Relaxed structures: ThGe2

Films of ThGe2 with (110) faces were cut to different thicknesses. Each has the bulk's composition, and bare surfaces. The in-plane lattice was held at the bulk's, and all atoms relaxed.

ThGe2 (I41/amd), relaxed in r2SCAN:
{"group": "I4_1/amd", "origin": 2, "cell": {"a": 4.039, "c": 16.863}, "sites": [["Ge", "8e", 0, 0.25, 0.2947], ["Th", "4a", 0, 0.25, 0.875]]}

ThGe2 (I41/amd), relaxed in PBEsol:
{"group": "I4_1/amd", "origin": 2, "cell": {"a": 4.014, "c": 16.551}, "sites": [["Ge", "8e", 0, 0.25, 0.295], ["Th", "4a", 0, 0.25, 0.875]]}

The (110) surface of ThGe2 (I41/amd), 4.3 Å film, relaxed in r2SCAN:
9
Lattice="5.7112 0 0 -2.8556 8.4321 0 0 0 15.8383" pbc="T T F"
Ge 2.776 1.333 6.372
Ge 0.08 7.1 6.372
Th 0 0 6.638
Ge 4.283 2.635 7.919
Th 1.428 4.216 7.919
Ge -1.428 5.797 7.919
Th 2.856 0 9.2
Ge 0.08 1.333 9.467
Ge 2.776 7.1 9.467

The (110) surface of ThGe2 (I41/amd), 4.3 Å film, relaxed in PBEsol:
9
Lattice="5.6768 0 0 -2.8384 8.2763 0 0 0 15.8383" pbc="T T F"
Ge 2.739 1.326 6.394
Ge 0.099 6.951 6.394
Th 0 0 6.66
Ge 4.258 2.634 7.919
Th 1.419 4.138 7.919
Ge -1.419 5.643 7.919
Th 2.838 0 9.178
Ge 0.099 1.326 9.444
Ge 2.739 6.951 9.444

The (110) surface of ThGe2 (I41/amd), 5.7 Å film, relaxed in r2SCAN:
12
Lattice="5.7112 0 0 -2.8556 8.4321 0 0 0 17.2574" pbc="T T F"
Ge 2.632 1.328 6.645
Ge 0.223 7.104 6.645
Th 0 0 6.871
Ge 4.426 2.714 7.629
Ge -1.57 5.718 7.629
Th 1.428 4.216 7.819
Th 2.856 0 9.438
Ge -0.142 1.502 9.628
Ge 2.998 6.93 9.628
Th -1.428 4.216 10.387
Ge 1.651 2.888 10.613
Ge 1.204 5.544 10.613

The (110) surface of ThGe2 (I41/amd), 5.7 Å film, relaxed in PBEsol:
12
Lattice="5.6768 0 0 -2.8384 8.2763 0 0 0 17.2574" pbc="T T F"
Ge 2.614 1.306 6.616
Ge 0.224 6.97 6.616
Th 0 0 6.882
Ge 4.389 2.691 7.645
Ge -1.551 5.586 7.645
Th 1.419 4.138 7.846
Th 2.838 0 9.412
Ge -0.131 1.447 9.613
Ge 2.97 6.829 9.613
Th -1.419 4.138 10.375
Ge 1.644 2.832 10.642
Ge 1.195 5.444 10.642

The (110) surface of ThGe2 (I41/amd), 7.1 Å film, relaxed in r2SCAN:
15
Lattice="5.7112 0 0 -2.8556 8.4321 0 0 0 18.6766" pbc="T T F"
Ge 2.789 1.281 6.313
Ge 0.067 7.151 6.313
Th 0 0 6.626
Ge 4.308 2.738 7.782
Ge -1.452 5.694 7.782
Th 1.428 4.216 8.061
Th 2.856 0 9.338
Ge 0 1.354 9.338
Ge 2.856 7.078 9.338
Th -1.428 4.216 10.616
Ge 1.403 2.738 10.895
Ge 1.452 5.694 10.895
Th 0 0 12.051
Ge 2.922 1.281 12.363
Ge -0.067 7.151 12.363

The (110) surface of ThGe2 (I41/amd), 7.1 Å film, relaxed in PBEsol:
15
Lattice="5.6768 0 0 -2.8384 8.2763 0 0 0 18.6766" pbc="T T F"
Ge 2.743 1.277 6.35
Ge 0.095 6.999 6.35
Th 0 0 6.661
Ge 4.279 2.725 7.766
Ge -1.44 5.551 7.766
Th 1.419 4.138 8.061
Th 2.838 0 9.338
Ge 0 1.354 9.338
Ge 2.838 6.922 9.338
Th -1.419 4.138 10.615
Ge 1.398 2.725 10.911
Ge 1.44 5.551 10.911
Th 0 0 12.016
Ge 2.934 1.277 12.326
Ge -0.095 6.999 12.326
